Monoclinic CsRbCu2S4 from first principles

This crystal was modelled from CsCuO2 (Cmcm) by replacing O by S, then making a 2 + 2 superlattice of Cs and Rb (001) planes.

r2SCAN: meta-GGA DFT (VASP), gave the structure
PBEsol: plane-wave DFT (GPAW), relaxed for itself
PET-OMAD-S: machine-learned potential, relaxed for itself

Computing times, on virtual CPUs of a shared server
Method | k-points | One run
r2SCAN (VASP) | 5×5×2 | not given
r2SCAN (GPAW) | 5×5×2 | 19 min on 8 CPUs
PBEsol (GPAW) | 5×5×2 | 3.5 min on 6 CPUs
r2SCAN+D3(BJ) (GPAW) | 5×5×2 | 28 min on 8 CPUs
PET-OMAD-S | n/a | under 1 s on 1 CPU
One run is the wall time to compute the 16-atom cell from scratch, at fixed geometry with those k-points, plus any analysis of its bands, orbitals and charges, which differs between methods.

The formation energy's elemental references include the S8 molecule.

The crystal is monoclinic (C2/m). Its primitive cell in fractional coordinates:
a, b, c = 6.018, 7.396, 13.285 Å; α, β, γ = 89.98°, 90°, 114°
S 0.8953 0.7907 0.9989
S 0.8917 0.7833 0.4983
S 0.1083 0.2167 0.5017
S 0.1047 0.2093 0.0011
S 0.1064 0.2128 0.7464
S 0.1068 0.2136 0.2505
S 0.8932 0.7864 0.7495
S 0.8936 0.7872 0.2536
Cu 0.998 0.9961 0.6236
Cu 0.9983 0.9965 0.1265
Cu 0.0017 0.0035 0.8735
Cu 0.002 0.0039 0.3764
Rb 0.6703 0.3405 0.6226
Rb 0.3297 0.6595 0.3774
Cs 0.6692 0.3385 0.1266
Cs 0.3308 0.6615 0.8734

Method | Band gap (eV) | Formation energy (eV/atom) | Volume per atom (Å³) | Harmonic-mean electron mass (m_e)
r2SCAN | 1.10 | −0.696 | 33.76 | 0.851
PBEsol | 0.85 | −0.580 | 32.70 | 0.854
PET-OMAD-S | n/a | −0.573 | 32.40 | n/a

In r2SCAN the gap is nearly direct in this ordered cell; the valence edge is mainly S p and Cu d; the conduction edge is mainly S p and Cu d.

At 0 K, PET-OMAD-S finds a vibration that is very soft or unstable.